Relaxed structures: TaIr

Films of TaIr with (100) faces were cut to different thicknesses. Each has the bulk's composition, and bare surfaces. The in-plane lattice was held at the bulk's, and all atoms relaxed.

The (100) surface of TaIr (Pmma), 6.9 Å film, relaxed in r2SCAN:
6
Lattice="2.858 0 0 0 4.8247 0 0 0 17.6025" pbc="T T F"
Ta 0 1.666 6.482
Ir 1.429 4.084 6.588
Ir 1.429 2.028 8.801
Ta 0 4.404 8.801
Ir 1.429 4.084 11.015
Ta 0 1.666 11.121

The (100) surface of TaIr (Pmma), 6.9 Å film, relaxed in PBEsol:
6
Lattice="2.8426 0 0 0 4.8089 0 0 0 17.6025" pbc="T T F"
Ta 0 1.613 6.538
Ir 1.421 4.029 6.59
Ir 1.421 2.101 8.801
Ta 0 4.489 8.801
Ir 1.421 4.029 11.012
Ta 0 1.613 11.065

The (100) surface of TaIr (Pmma), 6.9 Å film, relaxed in r2SCAN+SOC:
6
Lattice="2.8581 0 0 0 4.825 0 0 0 17.6025" pbc="T T F"
Ta 0 1.657 6.492
Ir 1.429 4.071 6.588
Ir 1.429 2.049 8.801
Ta 0 4.429 8.801
Ir 1.429 4.071 11.014
Ta 0 1.657 11.111

The (100) surface of TaIr (Pmma), 13.7 Å film, relaxed in r2SCAN:
12
Lattice="2.858 0 0 0 4.8247 0 0 0 24.4586" pbc="T T F"
Ta 0 2.313 6.414
Ir 1.429 4.715 6.648
Ir 1.429 2.353 8.673
Ta 0 4.758 8.87
Ta 0 1.646 11.104
Ir 1.429 4.02 11.084
Ir 1.429 0.805 13.375
Ta 0 3.178 13.355
Ta 0 0.067 15.588
Ir 1.429 2.472 15.786
Ir 1.429 0.11 17.811
Ta 0 2.512 18.045

The (100) surface of TaIr (Pmma), 13.7 Å film, relaxed in PBEsol:
12
Lattice="2.8426 0 0 0 4.8089 0 0 0 24.4586" pbc="T T F"
Ta 0 2.257 6.445
Ir 1.421 4.649 6.66
Ir 1.421 2.349 8.7
Ta 0 4.747 8.88
Ta 0 1.636 11.106
Ir 1.421 4.005 11.091
Ir 1.421 0.803 13.368
Ta 0 3.173 13.353
Ta 0 0.062 15.578
Ir 1.421 2.46 15.759
Ir 1.421 0.16 17.799
Ta 0 2.552 18.013

The (100) surface of TaIr (Pmma), 13.7 Å film, relaxed in r2SCAN+SOC:
12
Lattice="2.8581 0 0 0 4.825 0 0 0 24.4586" pbc="T T F"
Ta 0 2.304 6.416
Ir 1.429 4.706 6.651
Ir 1.429 2.353 8.672
Ta 0 4.757 8.872
Ta 0 1.646 11.103
Ir 1.429 4.02 11.083
Ir 1.429 0.805 13.376
Ta 0 3.179 13.355
Ta 0 0.068 15.586
Ir 1.429 2.472 15.786
Ir 1.429 0.119 17.808
Ta 0 2.521 18.042

The (100) surface of TaIr (Pmma), 20.6 Å film, relaxed in r2SCAN:
18
Lattice="2.858 0 0 0 4.8247 0 0 0 31.3147" pbc="T T F"
Ta 0 2.112 6.405
Ir 1.429 4.514 6.631
Ir 1.429 2.161 8.658
Ta 0 4.562 8.863
Ta 0 1.434 11.073
Ir 1.429 3.815 11.08
Ir 1.429 0.62 13.366
Ta 0 3.016 13.362
Ta 0 0.02 15.657
Ir 1.429 2.394 15.657
Ir 1.429 0.62 17.948
Ta 0 3.016 17.953
Ta 0 1.434 20.242
Ir 1.429 3.815 20.235
Ta 0 4.562 22.451
Ir 1.429 2.161 22.656
Ir 1.429 4.514 24.683
Ta 0 2.112 24.91

The (100) surface of TaIr (Pmma), 20.6 Å film, relaxed in PBEsol:
18
Lattice="2.8426 0 0 0 4.8089 0 0 0 31.3147" pbc="T T F"
Ta 0 2.055 6.455
Ir 1.421 4.448 6.661
Ir 1.421 2.165 8.705
Ta 0 4.56 8.888
Ta 0 1.445 11.095
Ir 1.421 3.82 11.101
Ir 1.421 0.639 13.373
Ta 0 3.029 13.377
Ta 0 0.017 15.657
Ir 1.421 2.39 15.657
Ir 1.421 0.639 17.941
Ta 0 3.029 17.938
Ta 0 1.445 20.22
Ir 1.421 3.82 20.214
Ta 0 4.56 22.427
Ir 1.421 2.165 22.61
Ir 1.421 4.448 24.654
Ta 0 2.055 24.86

The (100) surface of TaIr (Pmma), 20.6 Å film, relaxed in r2SCAN+SOC:
18
Lattice="2.8581 0 0 0 4.825 0 0 0 31.3147" pbc="T T F"
Ta 0 2.097 6.407
Ir 1.429 4.5 6.635
Ir 1.429 2.157 8.661
Ta 0 4.555 8.861
Ta 0 1.438 11.074
Ir 1.429 3.818 11.08
Ir 1.429 0.63 13.365
Ta 0 3.028 13.367
Ta 0 0.033 15.657
Ir 1.429 2.405 15.657
Ir 1.429 0.63 17.949
Ta 0 3.028 17.947
Ta 0 1.438 20.24
Ir 1.429 3.818 20.235
Ta 0 4.555 22.453
Ir 1.429 2.157 22.654
Ir 1.429 4.5 24.679
Ta 0 2.097 24.908
